Crystal record: Cs2K2Zn4SbP3 (Cm)

Cs2K2Zn4SbP3 was derived from CsKZn2As2 (P-3m1) by replacing As by Sb, then replacing 75% of the Sb by P in an ordered pattern.

r2SCAN: meta-GGA DFT (VASP), gave the structure
HSE06: hybrid DFT (VASP), at the r2SCAN geometry
PBEsol: plane-wave DFT (VASP), relaxed for itself

Computing times, on virtual CPUs of a shared Intel Xeon server
Method | k-points | One run
r2SCAN (VASP) | 6×6×6 | 7.6 min on 16 CPUs
PBEsol (VASP) | 6×6×6 | 3.8 min on 8 CPUs
HSE06 (VASP) | 3×3×3 | 11 min on 16 CPUs
One run is the wall time to compute the 12-atom cell from scratch, at fixed geometry with those k-points, plus any analysis of its bands, orbitals and charges, which differs between methods.

Spin-orbit coupling is left out of the properties listed below, though the crystal holds Sb. The formation energy's elemental references include orthorhombic P.

The crystal is monoclinic (Cm). Its primitive cell in extended XYZ format, in Å:
12
Lattice="-2.0978 3.6335 0 -6.3072 -3.6415 -0.0002 4.2028 0.0042 11.0498" pbc="T T T"
K 0.028 0.016 5.58
K -4.219 -0.014 5.593
Zn -6.169 -1.14 2.977
Zn -2.267 -1.309 2.97
Zn 2.112 1.22 8.092
Zn -2.093 1.214 8.061
P 0.01 2.428 8.112
P -2.095 -1.209 8.07
P -4.234 -2.445 2.991
Sb -2.094 1.213 2.929
Cs -4.155 0.023 10.984
Cs -0.037 -0.021 10.989

Property | r2SCAN | HSE06 | PBEsol
Band gap (eV) | 0.40 | 0.82 | 0.12
Formation energy (eV/atom) | −0.518 | n/a | −0.384
Volume per atom (Å³) | 28.14 | n/a | 27.42
Harmonic-mean hole mass (m_e) | 0.19 | n/a | n/a

In r2SCAN the gap is nearly direct in this ordered cell; the valence edge is mainly Sb p and Zn p; the conduction edge is mainly Zn p and Cs d.

At 0 K, the machine-learned potential PET-MAD-S 1.6 finds no imaginary vibration in a supercell of 24 atoms. Its r2SCAN energy of mixing from CsKZn2Sb2 and CsKZn2P2 in the P-3m1 structure is +28 meV/atom.